Relaxed structures: GaNbO4

In GaNbO4, every Ga atom was replaced by Al or In. Each began in the structure of GaNbO4, and the atoms and the lattice relaxed within its symmetry.

GaNbO4 (C2/m), relaxed in LDA (SIESTA):
{"group": "C2/m", "cell": {"a": 12.5, "b": 3.772, "c": 6.58, "beta": 108.0}, "sites": [["Ga", "4i", 0.1961, 0.5, 0.8147], ["Nb", "4i", 0.1036, 0.5, 0.2286], ["O", "4i", 0.0547, 0.5, 0.8694], ["O", "4i", 0.1366, 0.5, 0.5153], ["O", "4i", 0.1384, 0, 0.2011], ["O", "4i", 0.2417, 0, 0.8543]]}

AlNbO4 (C2/m), relaxed in LDA (SIESTA):
{"group": "C2/m", "cell": {"a": 12.083, "b": 3.742, "c": 6.43, "beta": 107.76}, "sites": [["Al", "4i", 0.2016, 0.5, 0.8231], ["Nb", "4i", 0.1047, 0.5, 0.2341], ["O", "4i", 0.058, 0.5, 0.8659], ["O", "4i", 0.1402, 0.5, 0.5264], ["O", "4i", 0.1432, 0, 0.2023], ["O", "4i", 0.2361, 0, 0.8571]]}

InNbO4 (C2/m), relaxed in PBEsol (VASP):
{"group": "C2/m", "cell": {"a": 13.293, "b": 3.877, "c": 6.949, "beta": 107.35}, "sites": [["In", "4i", 0.1935, 0.5, 0.7975], ["Nb", "4i", 0.0981, 0.5, 0.2155], ["O", "4i", 0.0504, 0.5, 0.8709], ["O", "4i", 0.1263, 0, 0.194], ["O", "4i", 0.1304, 0.5, 0.4865], ["O", "4i", 0.2459, 0.5, 0.147]]}

InNbO4 (C2/m), relaxed in LDA (SIESTA):
{"group": "C2/m", "cell": {"a": 13.277, "b": 3.853, "c": 6.913, "beta": 107.32}, "sites": [["In", "4i", 0.1927, 0.5, 0.797], ["Nb", "4i", 0.098, 0.5, 0.2135], ["O", "4i", 0.051, 0.5, 0.874], ["O", "4i", 0.1265, 0, 0.1924], ["O", "4i", 0.1295, 0.5, 0.4867], ["O", "4i", 0.2453, 0.5, 0.1456]]}

AlNbO4 (C2/m), held on the lattice of GaNbO4, relaxed in PBEsol (VASP):
{"group": "C2/m", "cell": {"a": 12.537, "b": 3.789, "c": 6.612, "beta": 107.94}, "sites": [["Al", "4i", 0.2009, 0.5, 0.8215], ["Nb", "4i", 0.104, 0.5, 0.2348], ["O", "4i", 0.0547, 0.5, 0.8587], ["O", "4i", 0.1416, 0.5, 0.5216], ["O", "4i", 0.1432, 0, 0.2042], ["O", "4i", 0.24, 0, 0.8607]]}

AlNbO4 (C2/m), held on the lattice of GaNbO4, relaxed in LDA (SIESTA):
{"group": "C2/m", "cell": {"a": 12.5, "b": 3.772, "c": 6.58, "beta": 108.0}, "sites": [["Al", "4i", 0.2004, 0.5, 0.8213], ["Nb", "4i", 0.1041, 0.5, 0.2332], ["O", "4i", 0.0555, 0.5, 0.8618], ["O", "4i", 0.1414, 0.5, 0.5221], ["O", "4i", 0.1442, 0, 0.2032], ["O", "4i", 0.2395, 0, 0.8603]]}
